Relaxed structures from a DFT study of Li on In's site in ZnInGaO4 (R3m)

They can include metastable forms and reference structures, such as a clean host or a free molecule. Learned potentials proposed many of the starting structures, and made any amorphous part.

A periodic cell (Ga9In8LiO36Zn9, charge -2), relaxed in r2SCAN:
63
Lattice="-4.966 -8.6013 0 4.966 -8.6013 0 -1.6553 -4.7785 8.5883" pbc="T T T"
Zn -0.005 -17.196 0.017
O -1.651 -6.687 0.546
O 1.654 -6.684 0.549
O 0.005 -3.822 0.544
O -0.003 -15.275 0.575
O -1.641 -12.412 0.561
O 1.642 -12.415 0.575
O -3.299 -9.562 0.557
O 0 -9.572 0.56
O 3.298 -9.559 0.572
O 0.008 -17.203 2.44
O -1.665 -14.33 2.482
O 1.676 -14.333 2.483
Ga -1.652 -12.423 2.533
Ga 1.665 -12.426 2.534
O -3.309 -11.48 2.477
O 3.323 -11.483 2.477
Ga 0.004 -9.554 2.533
O -1.64 -8.59 2.472
O 1.648 -8.588 2.477
Ga -1.649 -6.686 2.52
Ga 1.655 -6.685 2.523
O 0.003 -5.731 2.478
Ga 0.003 -3.823 2.518
Ga 0.008 -15.295 2.571
O 0.005 -11.467 2.552
Ga -3.309 -9.553 2.566
Ga 3.32 -9.557 2.566
O -1.7 -18.187 4.448
O -3.331 -15.276 4.456
O 0.006 -15.243 4.455
O -4.963 -12.443 4.459
O -1.668 -12.433 4.478
O 1.678 -12.433 4.482
O -3.265 -9.578 4.45
O 0.004 -9.534 4.477
O -1.633 -6.677 4.461
In -1.625 -14.383 5.547
In 0.002 -11.465 5.526
In 1.718 -8.596 5.546
Li 0.012 -17.175 5.602
In 1.629 -14.382 5.563
In -3.339 -11.411 5.554
In 3.344 -11.413 5.563
In -1.715 -8.6 5.556
In 0.002 -5.727 5.568
O -1.685 -16.223 6.6
O -3.3 -13.371 6.603
O -0.004 -13.352 6.624
O -4.963 -10.551 6.62
O -1.633 -10.52 6.614
O 1.635 -10.515 6.623
O 0.002 -7.65 6.6
O -3.278 -7.624 6.618
O -1.661 -4.77 6.622
Zn -0.009 -19.098 8.539
Zn -1.64 -16.252 8.51
Zn 1.639 -16.245 8.539
Zn -3.302 -19.107 8.585
Zn -3.308 -13.38 8.57
Zn 0 -13.384 8.586
Zn -1.658 -10.508 8.567
Zn 0.006 -7.643 8.567

A periodic cell (Ga9In8LiO36Zn9), relaxed in r2SCAN:
63
Lattice="-4.966 -8.6013 0 4.966 -8.6013 0 -1.6553 -4.7785 8.5883" pbc="T T T"
Zn -0.008 -17.188 0.027
Zn 1.61 -14.257 0.09
Zn 0.078 -11.544 0.066
O -1.656 -12.435 0.534
O -3.297 -9.571 0.539
O -0.032 -9.618 0.483
O -1.688 -6.651 0.517
O 1.624 -6.682 0.546
O -0.021 -15.261 0.583
O 3.29 -9.558 0.56
O 0.041 -3.83 0.563
O 1.752 -12.387 0.655
O 0 -17.206 2.433
O -1.673 -14.337 2.537
O 1.658 -14.348 2.516
Ga -1.632 -12.424 2.466
O 0.025 -11.472 2.47
Ga -0.02 -9.565 2.504
Ga 3.302 -9.563 2.52
Ga -3.318 -9.54 2.54
O -1.649 -8.577 2.456
O 1.607 -8.588 2.452
Ga -1.649 -6.673 2.533
Ga 1.653 -6.696 2.517
Ga 0.024 -3.809 2.521
Ga -0.003 -15.312 2.581
Ga 1.696 -12.426 2.58
O -3.288 -11.471 2.554
O 3.36 -11.49 2.554
O 0.022 -5.717 2.568
O -1.587 -12.399 4.409
O 3.225 -9.574 4.393
O -3.243 -15.324 4.536
O -0.012 -15.308 4.502
O 1.639 -12.454 4.501
O -0.047 -9.568 4.456
O -3.328 -9.54 4.47
O -1.614 -6.656 4.479
O -4.946 -12.345 4.552
Li 0.12 -17.136 5.364
In -1.592 -14.282 5.395
In -3.222 -11.43 5.361
In 3.268 -11.388 5.504
In 1.677 -8.678 5.495
In -1.7 -8.577 5.546
In 1.65 -14.38 5.59
In -0.01 -11.471 5.56
In 0.011 -5.713 5.581
O -0.048 -13.403 6.613
O -3.246 -13.334 6.55
O 1.568 -10.552 6.611
O -1.708 -10.528 6.587
O 0.082 -7.656 6.582
O -3.213 -7.599 6.627
O -1.622 -4.686 6.624
O -0.577 -18.432 6.786
O -1.36 -17.105 6.791
Zn -3.318 -13.364 8.55
Zn -1.669 -10.498 8.547
Zn -3.273 -7.639 8.536
Zn 0.007 -7.641 8.542
Zn -0.022 -13.391 8.587
Zn 1.64 -10.531 8.564

A periodic cell (Ga9In8LiO36Zn9, charge +2), relaxed in r2SCAN:
63
Lattice="-4.966 -8.6013 0 4.966 -8.6013 0 -1.6553 -4.7785 8.5883" pbc="T T T"
Zn -1.69 -8.544 0.042
Zn -0.005 -5.751 0
Zn -1.619 -2.843 0.107
Zn 0.079 -11.462 0.161
O 0.01 -15.257 0.327
O -1.605 -12.443 0.538
O 0.018 -9.532 0.493
O 0.042 -3.835 0.514
O 1.677 -12.495 0.593
O -3.34 -9.544 0.57
O 3.33 -9.492 0.562
O -1.712 -6.603 0.592
O 1.708 -6.643 0.559
Ga 0.009 -15.302 2.163
O -3.285 -11.478 2.442
O 3.327 -11.481 2.373
O 0.03 -11.444 2.445
O -1.641 -8.565 2.392
Ga -1.631 -12.418 2.508
Ga -3.295 -9.539 2.547
Ga -0.003 -9.517 2.5
Ga 3.313 -9.519 2.533
O 1.645 -8.562 2.486
Ga 1.696 -6.669 2.529
O 0.017 -5.757 2.517
Ga 0.038 -3.839 2.508
O 0.004 -17.1 2.604
Ga 1.66 -12.462 2.562
Ga -1.681 -6.675 2.564
O -1.533 -14.372 2.658
O 1.535 -14.407 2.712
O -4.961 -12.432 4.43
O -1.652 -12.358 4.445
O -3.231 -9.55 4.432
O 3.243 -9.609 4.412
O -0.059 -9.531 4.427
O -3.238 -15.265 4.509
O 1.668 -12.426 4.479
O -1.675 -6.694 4.51
Li 0.023 -17.707 5.133
In 1.637 -8.633 5.402
In -3.334 -11.392 5.517
In -0.003 -11.418 5.508
In 3.339 -11.432 5.541
In 0.011 -5.722 5.537
In 1.724 -14.29 5.634
In -1.743 -14.153 5.555
In -1.712 -8.597 5.598
O -0.502 -16.049 5.777
O -0.008 -13.379 6.536
O -4.967 -10.489 6.494
O 1.638 -10.473 6.528
O -3.345 -13.307 6.642
O -1.645 -10.517 6.629
O 0.053 -7.647 6.584
O -1.613 -4.745 6.586
O -1.611 -16.177 6.661
O -3.294 -7.521 6.735
Zn -4.908 -10.455 8.367
Zn 1.623 -10.461 8.444
Zn -1.631 -4.807 8.51
Zn -4.926 -16.232 8.565
Zn 0.012 -13.337 8.555

A periodic cell (Ga9In8LiO36Zn9, charge -1, atomic moments summing to 0.9 μB), relaxed in r2SCAN:
63
Lattice="-4.966 -8.6013 0 4.966 -8.6013 0 -1.6553 -4.7785 8.5883" pbc="T T T"
Zn -0.003 -17.196 0.021
Zn -1.644 -14.337 -0.001
Zn 1.661 -8.606 0.002
O -1.656 -6.688 0.542
O 1.656 -6.686 0.55
O -0.003 -3.824 0.539
O 0.001 -15.276 0.575
O -1.645 -12.421 0.553
O 1.642 -12.416 0.572
O -3.294 -9.566 0.552
O 0.001 -9.568 0.552
O 3.3 -9.563 0.573
O 0.008 -17.204 2.438
O -1.661 -14.333 2.493
O 1.673 -14.33 2.482
Ga -1.654 -12.425 2.537
O -3.313 -11.485 2.467
O 0.003 -11.468 2.517
O 3.318 -11.48 2.478
Ga 0.003 -9.555 2.535
O -1.64 -8.589 2.474
O 1.651 -8.593 2.488
Ga -1.652 -6.687 2.531
Ga 1.656 -6.687 2.53
O 0.002 -5.732 2.471
Ga 0 -3.824 2.532
Ga 0.009 -15.297 2.579
Ga 1.661 -12.425 2.552
Ga -3.308 -9.556 2.558
Ga 3.323 -9.555 2.575
O -1.669 -18.17 4.469
O -3.328 -15.281 4.466
O 0.009 -15.269 4.473
O -4.965 -12.443 4.466
O -1.665 -12.423 4.478
O 1.667 -12.426 4.489
O -3.278 -9.578 4.451
O -0.001 -9.549 4.476
O -1.638 -6.68 4.468
Li 0.011 -17.252 5.456
In -1.625 -14.371 5.532
In -1.713 -8.606 5.544
In 1.7 -8.608 5.532
In 1.631 -14.376 5.568
In -0.001 -11.466 5.552
In -3.34 -11.417 5.552
In 3.34 -11.422 5.57
In -0.003 -5.729 5.577
O -1.732 -16.203 6.638
O -3.297 -13.373 6.604
O -0.009 -13.362 6.627
O -4.965 -10.552 6.631
O -1.644 -10.517 6.62
O 1.639 -10.51 6.625
O -0.001 -7.658 6.605
O -3.258 -7.617 6.645
O -1.665 -4.771 6.627
Zn -0.008 -19.102 8.548
Zn -1.64 -16.255 8.542
Zn 1.641 -16.246 8.56
Zn -3.309 -13.38 8.568
Zn -1.657 -10.514 8.573
Zn 0.003 -7.645 8.57

A periodic cell (Ga9In8LiO36Zn9, charge +1, atomic moments summing to 0.9 μB), relaxed in r2SCAN:
63
Lattice="-4.966 -8.6013 0 4.966 -8.6013 0 -1.6553 -4.7785 8.5883" pbc="T T T"
Zn 1.643 -8.613 -0.001
Zn 4.952 -8.596 0.008
Zn 1.65 -14.297 0.234
Zn 0.081 -11.512 0.198
O -1.637 -12.43 0.501
O -3.304 -9.565 0.534
O -0.023 -9.589 0.502
O -1.653 -6.671 0.538
O 1.635 -6.69 0.542
O -0.011 -15.267 0.553
O 3.295 -9.559 0.579
O 0.031 -3.829 0.557
O 1.766 -12.394 0.66
O 0.022 -11.471 2.435
O 0.003 -17.198 2.468
O 1.66 -14.359 2.489
O -1.672 -14.335 2.504
Ga -1.64 -12.428 2.458
O -3.288 -11.483 2.52
Ga -3.314 -9.551 2.526
Ga -0.029 -9.553 2.511
Ga 3.307 -9.558 2.538
O -1.659 -8.581 2.473
O 1.612 -8.589 2.507
Ga 1.656 -6.694 2.509
Ga 0.025 -3.812 2.509
Ga -0.015 -15.306 2.581
Ga 1.698 -12.425 2.591
O 3.36 -11.485 2.598
Ga -1.629 -6.684 2.551
O 0.032 -5.715 2.577
O -1.711 -18.165 4.439
O -1.583 -12.399 4.393
O -3.237 -15.323 4.54
O -0.025 -15.278 4.495
O 1.604 -12.471 4.49
O -3.313 -9.573 4.46
O -0.074 -9.598 4.451
O -1.62 -6.658 4.483
O -4.946 -12.345 4.557
Li 0.162 -17.113 5.181
In -1.609 -14.26 5.401
In -3.214 -11.458 5.365
In 3.239 -11.442 5.44
In 1.613 -8.683 5.421
In -1.709 -8.589 5.547
In 1.641 -14.382 5.595
In -0.021 -11.482 5.586
In 0.002 -5.718 5.597
O -0.049 -13.411 6.621
O -3.255 -13.344 6.554
O -1.714 -10.532 6.595
O 1.597 -10.539 6.586
O 0.074 -7.669 6.574
O -3.234 -7.611 6.62
O -1.64 -4.688 6.61
O -0.63 -18.393 6.904
O -1.323 -17.209 6.905
Zn -3.319 -13.368 8.544
Zn 1.634 -10.537 8.546
Zn -3.267 -7.631 8.531
Zn 0 -7.641 8.537
Zn -1.659 -10.501 8.552

A periodic cell (Ga9In8LiO36Zn9, charge +1, atomic moments summing to 0.9 μB), relaxed in r2SCAN:
63
Lattice="-4.966 -8.6013 0 4.966 -8.6013 0 -1.6553 -4.7785 8.5883" pbc="T T T"
Zn 3.309 -11.462 0.047
Zn -1.683 -8.55 0.046
Zn -0.006 -5.734 0.002
Zn 0.066 -11.471 0.143
O 0.003 -15.267 0.33
O -1.615 -12.443 0.546
O 0.022 -9.536 0.503
O 0.022 -3.822 0.523
O 1.669 -12.497 0.598
O -3.344 -9.545 0.572
O 3.32 -9.51 0.571
O -1.709 -6.609 0.592
O 1.71 -6.647 0.563
Ga 0.009 -15.306 2.163
O 3.319 -11.484 2.435
O -1.639 -8.569 2.405
Ga -1.631 -12.415 2.516
O -3.284 -11.478 2.451
O 0.026 -11.447 2.468
Ga -3.294 -9.541 2.546
Ga 0 -9.521 2.497
Ga 3.309 -9.54 2.537
O 1.645 -8.56 2.501
Ga -1.672 -6.676 2.547
Ga 1.695 -6.666 2.528
O 0.021 -5.751 2.506
Ga 0.023 -3.828 2.499
O 0.003 -17.102 2.603
Ga 1.664 -12.451 2.559
O -1.53 -14.369 2.652
O 1.532 -14.407 2.718
O -4.944 -12.439 4.432
O -3.231 -9.555 4.43
O 3.252 -9.597 4.417
O -0.05 -9.53 4.43
O -3.237 -15.249 4.502
O -1.648 -12.368 4.456
O 1.658 -12.429 4.486
O -1.652 -6.681 4.487
Li 0.028 -17.706 5.154
In 1.653 -8.625 5.399
In -3.333 -11.391 5.522
In 0 -11.413 5.511
In 3.347 -11.424 5.522
In 0.015 -5.718 5.536
In 1.732 -14.284 5.612
In -1.739 -14.158 5.574
In -1.7 -8.593 5.569
O -0.516 -16.037 5.767
O 0 -13.37 6.548
O -4.963 -10.498 6.497
O 1.641 -10.474 6.53
O -3.342 -13.31 6.649
O -1.64 -10.51 6.626
O 0.058 -7.644 6.581
O -1.611 -4.737 6.583
O -1.647 -16.181 6.661
O -3.242 -7.5 6.675
Zn -4.914 -10.466 8.374
Zn 1.619 -10.461 8.445
Zn -1.647 -4.825 8.509
Zn -4.947 -16.237 8.565
Zn 0.016 -13.342 8.565

A periodic cell (Ga9In8LiO36Zn9), relaxed in r2SCAN:
63
Lattice="-4.966 -8.6013 0 4.966 -8.6013 0 -1.6553 -4.7785 8.5883" pbc="T T T"
Zn 1.667 -8.553 0.001
Zn -1.685 -8.55 0.047
Zn -0.007 -5.713 0.005
Zn 3.218 -11.427 0.055
O 0.022 -15.266 0.348
O 0.007 -9.53 0.526
O -0.065 -3.777 0.492
O -1.681 -12.482 0.602
O 1.6 -12.448 0.585
O -3.332 -9.562 0.574
O 3.327 -9.513 0.558
O -1.72 -6.604 0.592
O 1.694 -6.634 0.571
Ga 0.039 -15.301 2.189
O 3.301 -11.445 2.447
O -1.647 -8.552 2.435
O 0.025 -17.109 2.533
Ga 1.624 -12.383 2.518
O -3.309 -11.503 2.463
O -0.037 -11.438 2.498
Ga -0.002 -9.519 2.503
O 1.652 -8.561 2.463
Ga -1.661 -6.654 2.539
Ga 1.693 -6.664 2.545
O 0.019 -5.72 2.453
Ga -0.011 -3.808 2.497
O -1.518 -14.41 2.636
Ga -1.653 -12.458 2.567
Ga -3.298 -9.555 2.556
Ga 3.322 -9.508 2.564
O 1.552 -14.347 2.714
O -1.686 -18.119 4.44
O -4.975 -12.438 4.434
O 1.668 -12.293 4.438
O -3.2 -9.629 4.419
O -0.006 -9.511 4.44
O -3.274 -15.228 4.48
O -1.639 -12.502 4.511
O -1.61 -6.65 4.47
O 0.593 -15.821 5.411
In 1.764 -14.13 5.437
Li -0.194 -17.466 5.548
In -3.321 -11.432 5.517
In -0.03 -11.409 5.523
In 3.364 -11.356 5.511
In -1.711 -8.596 5.489
In 1.669 -8.573 5.513
In 0.04 -5.709 5.562
In -1.649 -14.364 5.755
O -4.937 -10.521 6.532
O 0.054 -13.325 6.589
O -1.652 -10.487 6.627
O 1.632 -10.493 6.552
O -3.412 -7.593 6.563
O -0.063 -7.635 6.597
O -1.624 -4.717 6.569
O -1.799 -16.227 6.659
O -3.323 -13.326 6.663
Zn -4.925 -10.441 8.403
Zn 1.627 -10.48 8.465
Zn -1.64 -4.824 8.508
Zn -1.72 -16.244 8.577
Zn -0.003 -7.657 8.574

A periodic cell (Ga9In8LiO36Zn9), relaxed in r2SCAN:
63
Lattice="-4.966 -8.6013 0 4.966 -8.6013 0 -1.6553 -4.7785 8.5883" pbc="T T T"
Zn 0.111 -11.46 0.026
Zn -1.675 -8.564 0.037
Zn -0.01 -5.735 0.012
Zn -1.633 -2.893 0.035
O -0.015 -15.277 0.333
O -1.577 -12.42 0.532
O 0.021 -9.546 0.522
O 1.675 -12.497 0.606
O -3.34 -9.546 0.575
O 3.309 -9.533 0.591
O -1.715 -6.627 0.586
O 1.718 -6.639 0.575
O 0.054 -3.834 0.561
Ga -0.017 -15.313 2.17
O -1.637 -8.58 2.415
Ga -1.614 -12.395 2.502
O -3.276 -11.473 2.455
O 3.315 -11.509 2.471
O 0.043 -11.446 2.502
Ga 3.307 -9.557 2.546
Ga 0.008 -9.528 2.51
O 1.65 -8.556 2.505
Ga 1.68 -6.658 2.534
O -0.001 -5.755 2.479
Ga 0.028 -3.834 2.516
O -0.003 -17.114 2.568
O -1.542 -14.348 2.645
Ga 1.659 -12.472 2.571
Ga -3.298 -9.539 2.559
Ga -1.685 -6.683 2.552
O 1.522 -14.424 2.675
O -4.937 -12.446 4.443
O -1.656 -12.339 4.449
O 3.26 -9.629 4.417
O -3.25 -9.54 4.442
O -0.027 -9.518 4.446
O -3.306 -15.222 4.475
O 1.637 -12.501 4.504
O -1.668 -6.674 4.475
Li 0.022 -17.618 5.248
In 1.712 -8.593 5.415
O -0.563 -15.866 5.474
In -1.754 -14.142 5.532
In 3.325 -11.452 5.515
In -3.34 -11.373 5.536
In 0.012 -11.418 5.516
In -1.675 -8.589 5.59
In -0.019 -5.726 5.557
In 1.649 -14.388 5.692
O -4.986 -10.505 6.51
O 1.647 -10.468 6.531
O -1.615 -16.151 6.574
O -3.353 -13.305 6.644
O -0.025 -13.33 6.595
O -1.633 -10.525 6.636
O 0.108 -7.642 6.591
O -1.645 -4.747 6.589
O -3.074 -7.546 6.73
Zn -4.928 -10.475 8.39
Zn 1.619 -10.449 8.441
Zn -1.661 -4.846 8.514
Zn -4.942 -16.238 8.561
Zn 0.014 -13.34 8.583

A periodic cell (Ga9In8LiO36Zn9, charge +1, atomic moments summing to 0.9 μB), relaxed in r2SCAN:
63
Lattice="-4.966 -8.6013 0 4.966 -8.6013 0 -1.6553 -4.7785 8.5883" pbc="T T T"
Zn -0.024 -5.728 0.001
Zn -1.703 -8.539 0.058
Zn 3.265 -11.455 0.2
O 0.008 -15.265 0.32
O 0.008 -9.514 0.498
O -0.004 -3.808 0.525
O 1.599 -12.468 0.585
O -1.667 -12.44 0.568
O -3.362 -9.545 0.577
O 3.322 -9.497 0.565
O -1.745 -6.59 0.606
O 1.679 -6.639 0.556
Ga 0.005 -15.291 2.153
O 3.301 -11.454 2.403
O -1.648 -8.565 2.427
Ga -1.653 -12.43 2.536
Ga 1.61 -12.392 2.523
O -3.304 -11.474 2.501
O -0.032 -11.429 2.478
Ga -3.307 -9.536 2.549
Ga 0.005 -9.515 2.482
Ga 3.308 -9.5 2.55
O 1.646 -8.549 2.469
Ga -1.681 -6.668 2.543
Ga 1.679 -6.658 2.533
O -0.003 -5.736 2.494
Ga 0.006 -3.818 2.513
O 0.01 -17.081 2.599
O -1.545 -14.38 2.61
O 1.509 -14.366 2.776
O -1.691 -18.159 4.421
O -4.99 -12.43 4.438
O 1.665 -12.298 4.432
O -3.228 -9.555 4.44
O 0.017 -9.52 4.426
O -3.285 -15.216 4.486
O -1.651 -12.453 4.492
O -1.679 -6.696 4.49
Li -0.029 -17.663 5.226
In 1.715 -14.16 5.397
In -3.332 -11.415 5.5
In -0.013 -11.407 5.514
In 3.341 -11.377 5.545
In -1.63 -8.641 5.489
In 1.709 -8.571 5.479
In -0.005 -5.708 5.543
In -1.753 -14.245 5.727
O 0.643 -16.031 5.844
O 0.039 -13.37 6.529
O -4.943 -10.493 6.498
O -1.672 -4.739 6.542
O -1.722 -16.129 6.623
O -1.65 -10.505 6.618
O 1.631 -10.464 6.552
O -0.011 -7.633 6.58
O -3.389 -13.293 6.67
O -3.216 -7.562 6.748
Zn -4.932 -10.442 8.369
Zn 1.601 -10.454 8.467
Zn -1.658 -4.825 8.471
Zn -1.683 -16.225 8.568
Zn 0.015 -13.331 8.556
Zn 0.002 -7.632 8.559

A periodic cell (Ga25In24LiO100Zn25, charge -2), relaxed in r2SCAN:
175
Lattice="-8.2766 -4.7785 8.5883 0 9.557 8.5883 -8.2766 4.7785 -8.5883" pbc="T T T"
Zn -8.277 4.779 -8.55
O -8.276 4.778 -6.148
Ga -9.93 3.824 -6.025
Ga -6.623 3.824 -6.024
Ga -8.276 6.686 -6.023
O -9.984 3.795 -4.146
O -6.575 3.797 -4.144
O -8.277 6.741 -4.142
In -13.225 1.923 -3.035
In -3.329 1.922 -3.035
In -9.895 1.975 -3.042
In -6.66 1.974 -3.043
In -11.516 4.78 -3.044
Li -8.272 4.798 -2.994
In -5.038 4.782 -3.043
In -9.898 7.584 -3.045
In -6.656 7.584 -3.043
In -8.277 10.493 -3.035
O -8.277 2.814 -1.966
O -11.598 2.863 -1.964
O -4.957 2.863 -1.966
O -9.974 5.76 -1.972
O -6.581 5.759 -1.969
O -8.278 8.613 -1.966
Zn -8.277 2.886 -0.058
Zn -9.916 5.726 -0.064
Zn -6.637 5.726 -0.059
Zn -13.239 0.002 0.006
Zn -9.926 0.018 -0.021
Zn -6.627 0.018 -0.021
Zn -3.315 0.002 0.006
Zn -14.896 2.871 0.006
Zn -11.57 2.879 -0.009
Zn -4.983 2.878 -0.01
Zn -1.657 2.87 0.006
Zn -13.225 5.732 -0.021
Zn -3.328 5.731 -0.02
Zn -11.577 8.588 -0.021
Zn -8.278 8.581 -0.01
Zn -4.977 8.589 -0.02
Zn -9.934 11.465 0.006
Zn -6.62 11.466 0.006
O -13.228 1.921 0.543
O -3.325 1.921 0.543
O -8.276 10.496 0.541
O -9.925 1.914 0.569
O -6.628 1.914 0.569
O -11.581 4.787 0.568
O -8.279 4.78 0.581
O -4.972 4.785 0.569
O -9.935 7.638 0.568
O -6.62 7.638 0.568
Ga -8.276 -0.953 2.53
Ga -11.588 -0.949 2.529
Ga -4.964 -0.949 2.529
O -13.227 0.013 2.468
O -9.927 0.002 2.514
O -6.625 0.001 2.514
O -3.326 0.014 2.468
Ga -13.231 1.918 2.517
Ga -9.926 1.915 2.526
Ga -6.626 1.915 2.527
Ga -3.32 1.918 2.516
O -14.879 2.874 2.47
O -11.573 2.876 2.504
O -8.276 2.869 2.532
O -4.978 2.876 2.506
O -1.672 2.874 2.471
Ga -14.893 4.774 2.53
Ga -11.581 4.783 2.526
Ga -8.276 4.779 2.526
Ga -4.97 4.782 2.527
Ga -1.658 4.774 2.529
O -13.238 5.738 2.514
O -9.93 5.734 2.536
O -6.622 5.734 2.532
O -3.312 5.738 2.514
Ga -13.24 7.645 2.529
Ga -9.932 7.64 2.526
Ga -6.62 7.64 2.526
Ga -3.311 7.645 2.53
O -11.588 8.597 2.514
O -8.276 8.585 2.504
O -4.964 8.597 2.513
Ga -11.581 10.511 2.529
Ga -8.276 10.5 2.516
Ga -4.971 10.512 2.529
O -9.928 11.448 2.467
O -6.624 11.449 2.468
O -11.593 -0.951 4.476
O -8.277 -0.958 4.484
O -4.962 -0.951 4.476
O -13.228 1.921 4.453
O -9.933 1.913 4.481
O -6.622 1.912 4.481
O -3.326 1.921 4.454
O -14.898 4.773 4.476
O -11.588 4.778 4.481
O -8.277 4.779 4.486
O -4.967 4.779 4.481
O -1.656 4.774 4.476
O -13.246 7.648 4.483
O -9.932 7.648 4.481
O -6.623 7.647 4.48
O -3.309 7.648 4.484
O -11.582 10.516 4.476
O -8.278 10.498 4.453
O -4.972 10.516 4.476
In -9.935 5.737 5.549
In -8.277 -2.868 5.568
In -9.95 -0.002 5.552
In -6.605 -0.002 5.552
In -11.606 2.857 5.552
In -8.277 2.865 5.55
In -4.949 2.858 5.551
In -13.254 5.723 5.551
In -6.62 5.737 5.55
In -3.301 5.723 5.552
In -14.9 8.603 5.568
In -11.582 8.618 5.551
In -8.277 8.624 5.551
In -4.973 8.618 5.552
In -1.655 8.603 5.569
O -9.933 -1.913 6.617
O -6.621 -1.913 6.618
O -11.592 0.951 6.607
O -8.277 0.951 6.609
O -4.962 0.951 6.606
O -13.251 3.824 6.606
O -9.937 3.822 6.612
O -6.618 3.822 6.612
O -3.304 3.823 6.606
O -14.901 6.691 6.617
O -11.593 6.694 6.608
O -8.278 6.696 6.612
O -4.962 6.694 6.608
O -1.653 6.691 6.618
O -13.245 9.56 6.618
O -9.936 9.565 6.605
O -6.619 9.564 6.606
O -3.31 9.56 6.617
Zn -8.276 0.956 8.579
Zn -9.937 3.821 8.58
Zn -6.617 3.821 8.58
Zn -11.588 6.691 8.578
Zn -8.277 6.697 8.58
Zn -4.966 6.691 8.579
O -8.276 -2.851 9.149
O -9.937 0.016 9.14
O -6.616 0.017 9.14
O -11.588 2.867 9.147
O -8.277 2.871 9.146
O -4.966 2.867 9.147
O -13.231 5.723 9.14
O -9.929 5.733 9.146
O -6.625 5.734 9.146
O -3.323 5.722 9.139
O -14.884 8.594 9.148
O -11.571 8.599 9.14
O -8.277 8.604 9.147
O -4.983 8.598 9.14
O -1.67 8.594 9.147
O -8.275 0.956 11.092
Ga -8.276 2.865 11.119
O -9.931 3.823 11.097
O -6.621 3.823 11.097
Ga -9.933 5.736 11.119
Ga -6.618 5.736 11.119
O -11.587 6.69 11.092
O -8.276 6.69 11.097
O -4.965 6.69 11.092
O -8.277 2.867 13.071
O -9.933 5.736 13.071
O -6.621 5.736 13.071
O -8.277 4.779 15.221
